Computed properties of AgYAl (P63/mmc)

This crystal was modelled from MgYAl (P63/mmc) by replacing Mg by Ag.

Method
r2SCAN: meta-GGA DFT (our DFT code), gave the structure
HSE06: hybrid DFT (our DFT code), relaxed for itself
PBEsol: plane-wave DFT (our DFT code), relaxed for itself
HSEsol+SOC: hybrid DFT (our DFT code), relaxed for itself

Computing times, on virtual CPUs of a shared AMD EPYC server
Method | k-points | One run
r2SCAN (our DFT code) | 9×9×5 | 34 s on 1 CPU
r2SCAN (VASP) | 9×9×5 | not given
PBEsol (our DFT code) | 9×9×5 | 19 s on 1 CPU
LAK (VASP) | 9×9×5 | not given
OFR2 (VASP) | 9×9×5 | not given
HSE06 (our DFT code) | 7×7×4 | 42 s on 2 CPUs
HSEsol+SOC (our DFT code) | 7×7×4 | 2.3 min on 8 CPUs
One run is the wall time to compute the 6-atom cell from scratch, at fixed geometry with those k-points, plus any analysis of its bands, orbitals and charges, which differs between methods.

A machine-learned potential finds that this structure, once disturbed, distorts and gains at least 24 meV per atom. HSE06 tends to make a metal's bands too wide and its moments too large, so a GGA is often nearer to measurement. HSEsol+SOC tends to make a metal's bands too wide and its moments too large, so a GGA is often nearer to measurement. HSEsol is HSE06's screened hybrid on PBEsol in place of PBE. The density of states is a broadened average over interpolated bands, and can be 20% or more from the value at the Fermi level itself.

Structure
data_AgYAl
_symmetry_space_group_name_H-M 'P63/mmc'
_symmetry_Int_Tables_number 194
_cell_length_a 4.6
_cell_length_b 4.6
_cell_length_c 7.082
_cell_angle_alpha 90
_cell_angle_beta 90
_cell_angle_gamma 120
loop_
_atom_site_label
_atom_site_fract_x
_atom_site_fract_y
_atom_site_fract_z
Ag1 0.3333 0.6667 0.25
Al1 0.6667 0.3333 0.25
Y1 0 0 0

Properties
Property | Method and value
Formation energy (eV/atom) | r2SCAN gives −0.436, HSE06 gives −0.445, PBEsol gives −0.433
Volume per atom (Å³) | r2SCAN gives 21.63, HSE06 gives 21.84, PBEsol gives 20.92, HSEsol+SOC gives 21.16
Bulk modulus (GPa) | HSE06 gives 75, PBEsol gives 80
Density of states at E_F (states/eV per atom) | r2SCAN gives 0.51, HSE06 gives 0.54, PBEsol gives 0.62, HSEsol+SOC gives 0.53
Shear modulus (GPa) | HSE06 gives 50, PBEsol gives 46
Debye temperature from elasticity (K) | HSE06 gives 349, PBEsol gives 334

It has no band gap in r2SCAN. It has none in HSE06 or HSEsol+SOC either.

Stability
At 0 K, PBEsol finds no imaginary vibration at the zone centre, though the machine-learned potential MACE-MPA-0 finds it unstable, with imaginary vibration in a supercell of 48 atoms (down to 60i cm⁻¹).